Relaxed structures: CrRhPtPd

In CrRhPtPd, every Cr atom was replaced by V, Nb or W. Each began in the structure of CrRhPtPd, and the atoms and the lattice relaxed within its symmetry.

CrRhPtPd (P4mm), spin-polarized, relaxed in HSE06 (our DFT code):
{"group": "P4mm", "cell": {"a": 2.715, "c": 7.768}, "sites": [["Cr", "1a", 0, 0, 0.9958], ["Pd", "1a", 0, 0, 0.4856], ["Pt", "1b", 0.5, 0.5, 0.7536], ["Rh", "1b", 0.5, 0.5, 0.2285]]}

VRhPtPd (P4mm), relaxed in PBEsol (VASP):
{"group": "P4mm", "cell": {"a": 2.702, "c": 7.639}, "sites": [["Pd", "1a", 0, 0, 0.486], ["Pt", "1b", 0.5, 0.5, 0.7574], ["Rh", "1b", 0.5, 0.5, 0.2221], ["V", "1a", 0, 0, 0.998]]}

VRhPtPd (P4mm), relaxed in HSE06 (our DFT code):
{"group": "P4mm", "cell": {"a": 2.695, "c": 7.747}, "sites": [["Pd", "1b", 0.5, 0.5, 0.4859], ["Pt", "1a", 0, 0, 0.7594], ["Rh", "1a", 0, 0, 0.2196], ["V", "1b", 0.5, 0.5, 0.9987]]}

NbRhPtPd (P4mm), relaxed in PBEsol (VASP):
{"group": "P4mm", "cell": {"a": 2.773, "c": 7.818}, "sites": [["Nb", "1b", 0.5, 0.5, 0.997], ["Pd", "1b", 0.5, 0.5, 0.486], ["Pt", "1a", 0, 0, 0.744], ["Rh", "1a", 0, 0, 0.2365]]}

NbRhPtPd (P4mm), relaxed in HSE06 (our DFT code):
{"group": "P4mm", "cell": {"a": 2.78, "c": 7.891}, "sites": [["Nb", "1b", 0.5, 0.5, 0.9983], ["Pd", "1b", 0.5, 0.5, 0.4863], ["Pt", "1a", 0, 0, 0.7468], ["Rh", "1a", 0, 0, 0.2321]]}

WRhPtPd (P4mm), relaxed in PBEsol (VASP):
{"group": "P4mm", "cell": {"a": 2.75, "c": 7.755}, "sites": [["Pd", "1a", 0, 0, 0.4865], ["Pt", "1b", 0.5, 0.5, 0.7497], ["Rh", "1b", 0.5, 0.5, 0.2298], ["W", "1a", 0, 0, 0.9975]]}

WRhPtPd (P4mm), relaxed in HSE06 (our DFT code):
{"group": "P4mm", "cell": {"a": 2.749, "c": 7.826}, "sites": [["Pd", "1a", 0, 0, 0.4865], ["Pt", "1b", 0.5, 0.5, 0.7521], ["Rh", "1b", 0.5, 0.5, 0.2263], ["W", "1a", 0, 0, 0.9986]]}

NbRhPtPd (P4mm), held on the lattice of CrRhPtPd, relaxed in r2SCAN (our DFT code):
{"group": "P4mm", "cell": {"a": 2.714, "c": 7.735}, "sites": [["Nb", "1a", 0, 0, 0.9976], ["Pd", "1a", 0, 0, 0.4858], ["Pt", "1b", 0.5, 0.5, 0.7425], ["Rh", "1b", 0.5, 0.5, 0.2376]]}

NbRhPtPd (P4mm), held on the lattice of CrRhPtPd, relaxed in PBEsol (VASP):
{"group": "P4mm", "cell": {"a": 2.682, "c": 7.594}, "sites": [["Nb", "1a", 0, 0, 0.997], ["Pd", "1a", 0, 0, 0.4858], ["Pt", "1b", 0.5, 0.5, 0.7412], ["Rh", "1b", 0.5, 0.5, 0.2395]]}

NbRhPtPd (P4mm), held on the lattice of CrRhPtPd, relaxed in HSE06 (our DFT code):
{"group": "P4mm", "cell": {"a": 2.715, "c": 7.768}, "sites": [["Nb", "1a", 0, 0, 0.9983], ["Pd", "1a", 0, 0, 0.486], ["Pt", "1b", 0.5, 0.5, 0.7441], ["Rh", "1b", 0.5, 0.5, 0.2351]]}
